Relaxed structures: Pd4S

Films of Pd4S with (100) faces were cut to different thicknesses. Each has the bulk's composition, and bare surfaces. The in-plane lattice was held at the bulk's, and all atoms relaxed.

Pd4S (P-421c), relaxed in LDA (VASP):
{"group": "P-42_1c", "cell": {"a": 5.069, "c": 5.495}, "sites": [["Pd", "8e", 0.1431, 0.7329, 0.3421], ["S", "2a", 0, 0, 0]]}

The (100) surface of Pd4S (P-421c), 5.1 Å film, relaxed in LDA (VASP):
10
Lattice="5.0694 0 0 0 5.4951 0 0 0 17.8954" pbc="T T F"
S 2.299 3.412 6.831
Pd 4.29 2.509 7.473
Pd 3.455 5.256 7.469
Pd 0.891 4.566 8.148
Pd 1.738 1.737 8.233
Pd 4.273 1.01 9.663
Pd 3.426 3.677 9.747
Pd 1.756 0.239 10.422
Pd 0.92 2.987 10.426
S 4.834 4.83 11.065

The (100) surface of Pd4S (P-421c), 5.1 Å film, relaxed in PBE (SIESTA):
10
Lattice="5.1896 0 0 0 5.6477 0 0 0 17.8954" pbc="T T F"
S 2.338 3.488 6.789
Pd 4.403 2.579 7.406
Pd 3.525 5.397 7.4
Pd 1.794 1.782 8.243
Pd 0.913 4.68 8.159
Pd 4.389 1.042 9.653
Pd 3.508 3.792 9.736
Pd 1.809 0.245 10.49
Pd 0.93 3.074 10.495
S 4.933 4.984 11.107

The (100) surface of Pd4S (P-421c), 7.6 Å film, relaxed in LDA (VASP):
15
Lattice="5.0694 0 0 0 5.4951 0 0 0 20.4298" pbc="T T F"
S 2.054 3.499 6.91
Pd 2.999 1.479 7.207
Pd 4.047 4.535 7.152
Pd 1.336 5.122 8.362
Pd 0.829 2.343 8.562
Pd 3.421 3.213 9.29
Pd 3.823 0.616 9.528
S 0 4.375 10.215
Pd 1.246 0.616 10.902
Pd 1.649 3.213 11.14
Pd 4.241 2.343 11.868
Pd 3.734 5.122 12.068
Pd 2.07 1.479 13.222
Pd 1.022 4.535 13.278
S 3.015 3.499 13.519

The (100) surface of Pd4S (P-421c), 7.6 Å film, relaxed in PBE (SIESTA):
15
Lattice="5.1896 0 0 0 5.6477 0 0 0 20.4298" pbc="T T F"
S 2.055 3.589 6.799
Pd 3.074 1.528 7.109
Pd 4.103 4.642 7.062
Pd 1.359 5.248 8.32
Pd 0.873 2.385 8.517
Pd 3.536 3.313 9.286
Pd 3.894 0.649 9.502
S 0 4.553 10.215
Pd 1.296 0.649 10.927
Pd 1.654 3.313 11.144
Pd 4.317 2.385 11.913
Pd 3.831 5.248 12.109
Pd 2.116 1.528 13.321
Pd 1.086 4.642 13.368
S 3.135 3.589 13.631

The (100) surface of Pd4S (P-421c), 10.1 Å film, relaxed in LDA (VASP):
20
Lattice="5.0694 0 0 0 5.4951 0 0 0 22.9642" pbc="T T F"
Pd 3.754 4.582 7.028
Pd 4.214 1.692 7.094
S 2.325 2.861 7.316
Pd 1.053 4.534 8.279
Pd 1.024 1.814 8.921
Pd 3.271 0.383 9.277
Pd 3.523 3.15 9.329
S 0.224 0.005 10.216
Pd 1.46 3.706 11.062
Pd 4.499 1.849 11.414
Pd 1.964 0.899 11.55
Pd 3.995 4.537 11.903
S 2.759 2.743 12.748
Pd 0.989 5.093 13.635
Pd 0.736 2.364 13.688
Pd 3.559 0.934 14.043
Pd 3.587 3.709 14.685
S 4.86 5.382 15.648
Pd 1.68 1.055 15.87
Pd 1.219 3.661 15.936

The (100) surface of Pd4S (P-421c), 10.1 Å film, relaxed in PBE (SIESTA):
20
Lattice="5.1896 0 0 0 5.6477 0 0 0 22.9642" pbc="T T F"
Pd 3.79 4.711 6.886
Pd 4.333 1.733 6.979
S 2.371 2.917 7.21
Pd 1.036 4.623 8.197
Pd 1.07 1.831 8.865
Pd 3.368 0.357 9.226
Pd 3.608 3.209 9.26
S 0.249 5.646 10.194
Pd 1.507 3.808 11.049
Pd 4.617 1.898 11.406
Pd 2.022 0.925 11.558
Pd 4.102 4.663 11.915
S 2.844 2.826 12.77
Pd 0.773 2.467 13.738
Pd 1.013 5.262 13.704
Pd 3.664 0.993 14.099
Pd 3.631 3.849 14.767
S 4.965 5.555 15.754
Pd 1.738 1.091 15.985
Pd 1.195 3.761 16.078
